Relaxed structures: Cu2ZnGeTe4

In Cu2ZnGeTe4, one Zn atom in 4 was replaced by Zr, Hf or Ta. All runs used one cell of 32 atoms, in which the atoms and the lattice relaxed.

Cu2ZnGeTe4 (I-42m), relaxed in r2SCAN+rVV10:
{"group": "I-42m", "cell": {"a": 6.0, "c": 11.898}, "sites": [["Cu", "4d", 0, 0.5, 0.25], ["Ge", "2b", 0, 0, 0.5], ["Te", "8i", 0.2487, 0.2487, 0.6326], ["Zn", "2a", 0, 0, 0]]}

Cu2ZnGeTe4 (I-42m), relaxed in r2SCAN0:
{"group": "I-42m", "cell": {"a": 6.002, "c": 12.008}, "sites": [["Cu", "4d", 0, 0.5, 0.25], ["Ge", "2b", 0, 0, 0.5], ["Te", "8i", 0.2453, 0.2453, 0.6301], ["Zn", "2a", 0, 0, 0]]}

Zr substituting for Zn in Cu2ZnGeTe4 (I-42m), 1 in 4, spin-polarized, relaxed in r2SCAN:
{"group": "I-4m2", "cell": {"a": 8.616, "c": 24.03}, "sites": [["Cu", "16j", 0.2437, 0.2503, 0.6273], ["Ge", "4e", 0, 0, 0.25], ["Ge", "4f", 0, 0.5, 0.0003], ["Te", "8i", 0, 0.2495, 0.3156], ["Te", "8i", 0, 0.2495, 0.5666], ["Te", "8i", 0, 0.2501, 0.8152], ["Te", "8i", 0, 0.2532, 0.0706], ["Zn", "2b", 0, 0, 0.5], ["Zn", "2c", 0, 0.5, 0.25], ["Zn", "2d", 0, 0.5, 0.75], ["Zr", "2a", 0, 0, 0]]}

Zr substituting for Zn in Cu2ZnGeTe4 (I-42m), 1 in 4, spin-polarized, relaxed in PBEsol:
{"group": "I-4m2", "cell": {"a": 8.556, "c": 23.762}, "sites": [["Cu", "16j", 0.244, 0.2503, 0.6272], ["Ge", "4e", 0, 0, 0.25], ["Ge", "4f", 0, 0.5, 0.0004], ["Te", "8i", 0, 0.2482, 0.5672], ["Te", "8i", 0, 0.2509, 0.3163], ["Te", "8i", 0, 0.2514, 0.8158], ["Te", "8i", 0, 0.2519, 0.0714], ["Zn", "2b", 0, 0, 0.5], ["Zn", "2c", 0, 0.5, 0.25], ["Zn", "2d", 0, 0.5, 0.75], ["Zr", "2a", 0, 0, 0]]}

Zr substituting for Zn in Cu2ZnGeTe4 (I-42m), 1 in 4, spin-polarized, relaxed in r2SCAN+rVV10:
{"group": "I-4m2", "cell": {"a": 8.574, "c": 23.87}, "sites": [["Cu", "16j", 0.2437, 0.2502, 0.6272], ["Ge", "4e", 0, 0, 0.2499], ["Ge", "4f", 0, 0.5, 0.0003], ["Te", "8i", 0, 0.2492, 0.5666], ["Te", "8i", 0, 0.2497, 0.3157], ["Te", "8i", 0, 0.2505, 0.8154], ["Te", "8i", 0, 0.2537, 0.0709], ["Zn", "2b", 0, 0, 0.5], ["Zn", "2c", 0, 0.5, 0.25], ["Zn", "2d", 0, 0.5, 0.75], ["Zr", "2a", 0, 0, 0]]}

Hf substituting for Zn in Cu2ZnGeTe4 (I-42m), 1 in 4, relaxed in r2SCAN:
{"group": "I-4m2", "cell": {"a": 8.604, "c": 24.112}, "sites": [["Cu", "16j", 0.2437, 0.2509, 0.6274], ["Ge", "4e", 0, 0, 0.2504], ["Ge", "4f", 0, 0.5, 0.5009], ["Hf", "2a", 0, 0, 0], ["Te", "8i", 0, 0.2475, 0.567], ["Te", "8i", 0, 0.25, 0.0702], ["Te", "8i", 0, 0.2502, 0.8149], ["Te", "8i", 0, 0.2504, 0.3157], ["Zn", "2b", 0, 0, 0.5], ["Zn", "2c", 0, 0.5, 0.25], ["Zn", "2d", 0, 0.5, 0.75]]}

Hf substituting for Zn in Cu2ZnGeTe4 (I-42m), 1 in 4, relaxed in PBEsol:
{"group": "I-4m2", "cell": {"a": 8.546, "c": 23.835}, "sites": [["Cu", "16j", 0.2441, 0.2509, 0.6272], ["Ge", "4e", 0, 0, 0.2503], ["Ge", "4f", 0, 0.5, 0.5009], ["Hf", "2a", 0, 0, 0], ["Te", "8i", 0, 0.2462, 0.5675], ["Te", "8i", 0, 0.2501, 0.0709], ["Te", "8i", 0, 0.2516, 0.3164], ["Te", "8i", 0, 0.2517, 0.8156], ["Zn", "2b", 0, 0, 0.5], ["Zn", "2c", 0, 0.5, 0.25], ["Zn", "2d", 0, 0.5, 0.75]]}

Hf substituting for Zn in Cu2ZnGeTe4 (I-42m), 1 in 4, relaxed in r2SCAN+rVV10:
{"group": "I-4m2", "cell": {"a": 8.559, "c": 23.955}, "sites": [["Cu", "16j", 0.2438, 0.2508, 0.6273], ["Ge", "4e", 0, 0, 0.2503], ["Ge", "4f", 0, 0.5, 0.5005], ["Hf", "2a", 0, 0, 0], ["Te", "8i", 0, 0.2477, 0.5669], ["Te", "8i", 0, 0.2504, 0.0705], ["Te", "8i", 0, 0.2505, 0.815], ["Te", "8i", 0, 0.2506, 0.3158], ["Zn", "2b", 0, 0, 0.5], ["Zn", "2c", 0, 0.5, 0.25], ["Zn", "2d", 0, 0.5, 0.75]]}

Hf substituting for Zn in Cu2ZnGeTe4 (I-42m), 1 in 4, relaxed in HSE06:
{"group": "I-4m2", "cell": {"a": 8.607, "c": 24.351}, "sites": [["Cu", "16j", 0.2425, 0.2519, 0.6272], ["Ge", "4e", 0, 0, 0.2507], ["Ge", "4f", 0, 0.5, 0.0003], ["Hf", "2a", 0, 0, 0], ["Te", "8i", 0, 0.2455, 0.8136], ["Te", "8i", 0, 0.2461, 0.3149], ["Te", "8i", 0, 0.2483, 0.0698], ["Te", "8i", 0, 0.2505, 0.5657], ["Zn", "2b", 0, 0, 0.5], ["Zn", "2c", 0, 0.5, 0.25], ["Zn", "2d", 0, 0.5, 0.75]]}

Ta substituting for Zn in Cu2ZnGeTe4 (I-42m), 1 in 4, relaxed in r2SCAN:
{"group": "I-4m2", "cell": {"a": 8.597, "c": 24.023}, "sites": [["Cu", "16j", 0.2446, 0.2523, 0.627], ["Ge", "4e", 0, 0, 0.2517], ["Ge", "4f", 0, 0.5, 0.0002], ["Ta", "2a", 0, 0, 0], ["Te", "8i", 0, 0.2399, 0.0681], ["Te", "8i", 0, 0.249, 0.5667], ["Te", "8i", 0, 0.2491, 0.8144], ["Te", "8i", 0, 0.253, 0.3168], ["Zn", "2b", 0, 0, 0.5], ["Zn", "2c", 0, 0.5, 0.25], ["Zn", "2d", 0, 0.5, 0.75]]}

Ta substituting for Zn in Cu2ZnGeTe4 (I-42m), 1 in 4, relaxed in PBEsol:
{"group": "I-4m2", "cell": {"a": 8.541, "c": 23.74}, "sites": [["Cu", "16j", 0.245, 0.2521, 0.6269], ["Ge", "4e", 0, 0, 0.2516], ["Ge", "4f", 0, 0.5, 0.0007], ["Ta", "2a", 0, 0, 0], ["Te", "8i", 0, 0.2396, 0.069], ["Te", "8i", 0, 0.2482, 0.5671], ["Te", "8i", 0, 0.2507, 0.8152], ["Te", "8i", 0, 0.2542, 0.3175], ["Zn", "2b", 0, 0, 0.5], ["Zn", "2c", 0, 0.5, 0.25], ["Zn", "2d", 0, 0.5, 0.75]]}

Ta substituting for Zn in Cu2ZnGeTe4 (I-42m), 1 in 4, relaxed in r2SCAN+rVV10:
{"group": "I-4m2", "cell": {"a": 8.552, "c": 23.865}, "sites": [["Cu", "16j", 0.2448, 0.2523, 0.6269], ["Ge", "4e", 0, 0, 0.2517], ["Ge", "4f", 0, 0.5, 0.0005], ["Ta", "2a", 0, 0, 0], ["Te", "8i", 0, 0.2406, 0.0684], ["Te", "8i", 0, 0.249, 0.5666], ["Te", "8i", 0, 0.2494, 0.8145], ["Te", "8i", 0, 0.2533, 0.3169], ["Zn", "2b", 0, 0, 0.5], ["Zn", "2c", 0, 0.5, 0.25], ["Zn", "2d", 0, 0.5, 0.75]]}

Ta substituting for Zn in Cu2ZnGeTe4 (I-42m), 1 in 4, relaxed in HSE06:
{"group": "I-4m2", "cell": {"a": 8.592, "c": 24.23}, "sites": [["Cu", "16j", 0.2432, 0.2528, 0.6269], ["Ge", "4e", 0, 0, 0.2519], ["Ge", "4f", 0, 0.5, 0.0016], ["Ta", "2a", 0, 0, 0], ["Te", "8i", 0, 0.24, 0.0675], ["Te", "8i", 0, 0.2456, 0.8135], ["Te", "8i", 0, 0.2494, 0.316], ["Te", "8i", 0, 0.2539, 0.5653], ["Zn", "2b", 0, 0, 0.5], ["Zn", "2c", 0, 0.5, 0.25], ["Zn", "2d", 0, 0.5, 0.75]]}
